Relaxed structures: InSb2Se4Br

In a sheet of InSb2Se4Br, a fraction x of the In atoms was replaced by Sc. Every composition used one cell of 16 atoms with 2 of these sites, and the atoms and the in-plane lattice relaxed.

A sheet of InSb2Se4Br, relaxed in PBEsol (GPAW):
16
Lattice="3.9776 0 0 0 17.2088 0 0 0 17.2401" pbc="T T F"
Se 0 2.12 5.731
Se 1.989 16.217 6.606
Sb 1.989 3.676 6.848
Se 0 12.871 6.929
Br 1.989 9.673 7.351
Sb 0 0.372 7.836
Se 0 5.587 8.156
In 1.989 14.03 8.256
In 0 11.177 8.984
Se 1.989 2.411 9.084
Sb 1.989 7.626 9.404
Br 0 15.533 9.889
Se 1.989 12.335 10.311
Sb 0 4.322 10.392
Se 0 8.99 10.634
Se 1.989 5.877 11.509

A sheet of ScInSb4Se8Br2, relaxed in PBEsol (GPAW):
16
Lattice="3.9317 0 0 0 17.5031 0 0 0 18.995" pbc="T T F"
Se 0 2.07 6.79
Se 1.966 16.517 7.633
Se 0 13.233 7.671
Sb 1.966 3.701 7.826
Br 1.966 9.988 8.1
Sb 0 0.341 8.887
Se 0 5.646 9.068
In 1.966 14.194 9.16
Sc 0 11.342 9.523
Se 1.966 2.525 10.107
Sb 1.966 7.797 10.29
Br 0 15.614 10.82
Se 1.966 12.296 11.003
Sb 0 4.455 11.327
Se 0 9.247 11.388
Se 1.966 6.124 12.365

A sheet of ScSb2Se4Br, relaxed in PBEsol (GPAW):
16
Lattice="3.8953 0 0 0 17.8047 0 0 0 18.9716" pbc="T T F"
Se 0 1.982 6.795
Se 1.948 16.705 7.743
Sb 1.948 3.71 7.755
Br 1.948 10.258 7.959
Se 0 13.689 7.991
Sb 0 0.326 8.873
Se 0 5.672 8.915
Sc 0 11.541 9.442
Sc 1.948 14.538 9.53
Se 1.948 2.603 10.057
Sb 1.948 7.949 10.099
Se 1.948 12.39 10.98
Br 0 15.821 11.013
Sb 0 4.564 11.216
Se 0 9.374 11.229
Se 1.948 6.293 12.177
